Relaxed structures: Zn3SiGe2P6

In Zn3SiGe2P6, every Ge atom was replaced by Sn or Pb. Each began in the structure of Zn3SiGe2P6, and the atoms and the lattice relaxed within its symmetry.

Zn3SiGe2P6 (C2), relaxed in r2SCAN (our DFT code):
{"group": "C2", "cell": {"a": 12.182, "b": 5.341, "c": 7.648, "beta": 109.71}, "sites": [["Ge", "4c", 0.1656, 0.8333, 0.3308], ["P", "4c", 0.0018, 0.5765, 0.7557], ["P", "4c", 0.1633, 0.0913, 0.0794], ["P", "4c", 0.1656, 0.0821, 0.5846], ["Si", "2a", 0, 0.3335, 0], ["Zn", "2b", 0, 0.3339, 0.5], ["Zn", "4c", 0.1668, 0.833, 0.8351]]}

Zn3SiGe2P6 (C2), relaxed in r2SCAN+rVV10 (our DFT code):
{"group": "C2", "cell": {"a": 12.145, "b": 5.325, "c": 7.626, "beta": 109.7}, "sites": [["Ge", "4c", 0.1656, 0.8333, 0.3308], ["P", "4c", 0.0018, 0.5766, 0.7555], ["P", "4c", 0.1634, 0.0912, 0.0793], ["P", "4c", 0.1655, 0.0821, 0.5846], ["Si", "2a", 0, 0.3335, 0], ["Zn", "2b", 0, 0.3341, 0.5], ["Zn", "4c", 0.1668, 0.8329, 0.8351]]}

Zn3SiGe2P6 (C2), relaxed in r2SCANh (VASP):
{"group": "C2", "cell": {"a": 12.184, "b": 5.33, "c": 7.638, "beta": 109.83}, "sites": [["Ge", "4c", 0.1659, 0.8337, 0.3315], ["P", "4c", 0.001, 0.5766, 0.7559], ["P", "4c", 0.1628, 0.0918, 0.0804], ["P", "4c", 0.1662, 0.0818, 0.585], ["Si", "2a", 0, 0.3339, 0], ["Zn", "2b", 0, 0.3334, 0.5], ["Zn", "4c", 0.1666, 0.8324, 0.8367]]}

Zn3Sn2SiP6 (C2), relaxed in PBEsol (our DFT code):
{"group": "C2", "cell": {"a": 12.334, "b": 5.514, "c": 7.806, "beta": 108.5}, "sites": [["P", "4c", 0.0108, 0.5624, 0.7622], ["P", "4c", 0.1577, 0.0779, 0.5928], ["P", "4c", 0.1621, 0.1095, 0.0664], ["Si", "2a", 0, 0.3342, 0], ["Sn", "4c", 0.1636, 0.8329, 0.3247], ["Zn", "2b", 0, 0.3345, 0.5], ["Zn", "4c", 0.1664, 0.833, 0.8404]]}

Zn3Sn2SiP6 (C2), relaxed in r2SCAN+rVV10 (our DFT code):
{"group": "C2", "cell": {"a": 12.363, "b": 5.515, "c": 7.819, "beta": 108.63}, "sites": [["P", "4c", 0.0102, 0.5626, 0.7627], ["P", "4c", 0.1584, 0.0779, 0.5921], ["P", "4c", 0.1615, 0.1093, 0.0672], ["Si", "2a", 0, 0.3342, 0], ["Sn", "4c", 0.1636, 0.8328, 0.3248], ["Zn", "2b", 0, 0.3341, 0.5], ["Zn", "4c", 0.1664, 0.8332, 0.8402]]}

Zn3Sn2SiP6 (C2), relaxed in r2SCANh (VASP):
{"group": "C2", "cell": {"a": 12.399, "b": 5.519, "c": 7.834, "beta": 108.74}, "sites": [["P", "4c", 0.0095, 0.5627, 0.7633], ["P", "4c", 0.1593, 0.0782, 0.5914], ["P", "4c", 0.1608, 0.1091, 0.0677], ["Si", "2a", 0, 0.3345, 0], ["Sn", "4c", 0.1634, 0.833, 0.3246], ["Zn", "2b", 0, 0.3328, 0.5], ["Zn", "4c", 0.1666, 0.8333, 0.8399]]}

Zn3Sn2SiP6 (C2), relaxed in HSE06 (VASP):
{"group": "C2", "cell": {"a": 12.455, "b": 5.534, "c": 7.866, "beta": 108.89}, "sites": [["P", "4c", 0.0089, 0.5626, 0.764], ["P", "4c", 0.1599, 0.0782, 0.5909], ["P", "4c", 0.1603, 0.1089, 0.0685], ["Si", "2a", 0, 0.3343, 0], ["Sn", "4c", 0.1633, 0.8329, 0.3247], ["Zn", "2b", 0, 0.3335, 0.5], ["Zn", "4c", 0.1665, 0.8335, 0.8401]]}

Zn3Pb2SiP6 (C2), relaxed in PBEsol (our DFT code):
{"group": "C2", "cell": {"a": 12.382, "b": 5.614, "c": 7.876, "beta": 107.69}, "sites": [["P", "4c", 0.0149, 0.8892, 0.2651], ["P", "4c", 0.1533, 0.409, 0.0973], ["P", "4c", 0.1615, 0.4516, 0.5594], ["Pb", "4c", 0.1632, 0.1665, 0.8222], ["Si", "2b", 0, 0.6683, 0.5], ["Zn", "2a", 0, 0.6683, 0], ["Zn", "4c", 0.1661, 0.1654, 0.3428]]}

Zn3Pb2SiP6 (C2), relaxed in HSE06 (VASP):
{"group": "C2", "cell": {"a": 12.508, "b": 5.625, "c": 7.939, "beta": 108.15}, "sites": [["P", "4c", 0.0127, 0.8898, 0.2668], ["P", "4c", 0.1561, 0.4097, 0.0947], ["P", "4c", 0.1597, 0.4501, 0.5624], ["Pb", "4c", 0.1627, 0.1664, 0.8223], ["Si", "2b", 0, 0.6683, 0.5], ["Zn", "2a", 0, 0.6668, 0], ["Zn", "4c", 0.1663, 0.1665, 0.3423]]}

Zn3Sn2SiP6 (C2), held on the lattice of Zn3SiGe2P6, relaxed in r2SCAN (our DFT code):
{"group": "C2", "cell": {"a": 12.182, "b": 5.34, "c": 7.649, "beta": 109.71}, "sites": [["P", "4c", 0.0103, 0.5625, 0.7626], ["P", "4c", 0.1578, 0.0773, 0.5923], ["P", "4c", 0.1619, 0.1101, 0.067], ["Si", "2a", 0, 0.3341, 0], ["Sn", "4c", 0.164, 0.8325, 0.3248], ["Zn", "2b", 0, 0.3367, 0.5], ["Zn", "4c", 0.1662, 0.8322, 0.8409]]}

Zn3Sn2SiP6 (C2), held on the lattice of Zn3SiGe2P6, relaxed in PBEsol (our DFT code):
{"group": "C2", "cell": {"a": 12.117, "b": 5.33, "c": 7.618, "beta": 109.49}, "sites": [["P", "4c", 0.0109, 0.5623, 0.762], ["P", "4c", 0.1568, 0.0768, 0.5929], ["P", "4c", 0.1627, 0.1107, 0.066], ["Si", "2a", 0, 0.334, 0], ["Sn", "4c", 0.1642, 0.8324, 0.3244], ["Zn", "2b", 0, 0.3375, 0.5], ["Zn", "4c", 0.166, 0.832, 0.841]]}

Zn3Sn2SiP6 (C2), held on the lattice of Zn3SiGe2P6, relaxed in r2SCAN+rVV10 (our DFT code):
{"group": "C2", "cell": {"a": 12.146, "b": 5.325, "c": 7.627, "beta": 109.7}, "sites": [["P", "4c", 0.0103, 0.5625, 0.7624], ["P", "4c", 0.1575, 0.0771, 0.5924], ["P", "4c", 0.1621, 0.1103, 0.0669], ["Si", "2a", 0, 0.334, 0], ["Sn", "4c", 0.1641, 0.8324, 0.3247], ["Zn", "2b", 0, 0.3372, 0.5], ["Zn", "4c", 0.1662, 0.8321, 0.8409]]}

Zn3Sn2SiP6 (C2), held on the lattice of Zn3SiGe2P6, relaxed in HSE06 (VASP):
{"group": "C2", "cell": {"a": 12.25, "b": 5.343, "c": 7.677, "beta": 110.04}, "sites": [["P", "4c", 0.0092, 0.5625, 0.7636], ["P", "4c", 0.159, 0.0775, 0.5914], ["P", "4c", 0.1609, 0.1098, 0.0681], ["Si", "2a", 0, 0.3341, 0], ["Sn", "4c", 0.1639, 0.8325, 0.3248], ["Zn", "2b", 0, 0.3366, 0.5], ["Zn", "4c", 0.1663, 0.8323, 0.8409]]}
